Crystal record: Sr2Y2CuAgSeSTe4 (Amm2)

This crystal was built from SrYCuSeTe2 (Cmcm) by replacing 50% of the Se by S in an ordered pattern, then making a 1 + 1 superlattice of Cu and Ag (100) planes (on the ordered crystal's own axes).

The geometry is from r2SCAN (VASP, 500 eV cutoff) under symmetry constraints. Single-point runs followed with the hybrid HSE06 (VASP). Values from PBEsol (GPAW) follow a separate relaxation.

Computing times, on virtual CPUs of a shared Intel Xeon server
Method | k-points | One run
r2SCAN (VASP) | 6×6×2 | not given
r2SCAN (GPAW) | 6×6×2 | 25 min on 8 CPUs
PBEsol (GPAW) | 6×6×2 | 3.5 min on 4 CPUs
LAK (VASP) | 6×6×2 | not given
MS1 (VASP) | 6×6×2 | not given
HSE06 (VASP) | 3×3×1 | not given
sX-LDA (VASP) | 3×3×1 | not given
One run is the wall time to compute the 12-atom cell from scratch, at fixed geometry with those k-points, plus any analysis of its bands, orbitals and charges, which differs between methods.

Spin-orbit coupling is left out of the properties listed below, though the crystal holds Te. The formation energy's elemental references include the S8 molecule.

Property | r2SCAN | HSE06 | PBEsol
Band gap (eV) | 1.08 | 1.54 | 0.57
Formation energy (eV/atom) | −1.559 | n/a | −1.352
Volume per atom (Å³) | 27.88 | n/a | 26.47
Harmonic-mean electron mass (m_e) | 0.499 | n/a | 0.521

In r2SCAN the gap is indirect; the valence edge is mainly Te p and Cu d; the conduction edge is mainly Y d.

At 0 K, the machine-learned potential MACE-MPA-0 finds no imaginary vibration in a supercell of 24 atoms.

The crystal is orthorhombic (Amm2). Its primitive cell in POSCAR format:
Sr2Y2CuAgSeSTe4
1.0
1.225 -4.1447 0
-7.5464 0.023 0
0 0 -10.7072
Ag Cu S Se Sr Y Te
1 1 1 1 2 2 4
Direct
0.479 0.958 0.25
0.5235 0.0469 0.75
0.0771 0.1542 0.25
0.9319 0.8639 0.75
0.7281 0.4561 0.25
0.2696 0.5392 0.75
0.0011 0.0022 0.0041
0.0011 0.0022 0.4959
0.6422 0.2844 0.564
0.3522 0.7043 0.4437
0.3522 0.7043 0.0563
0.6422 0.2844 0.936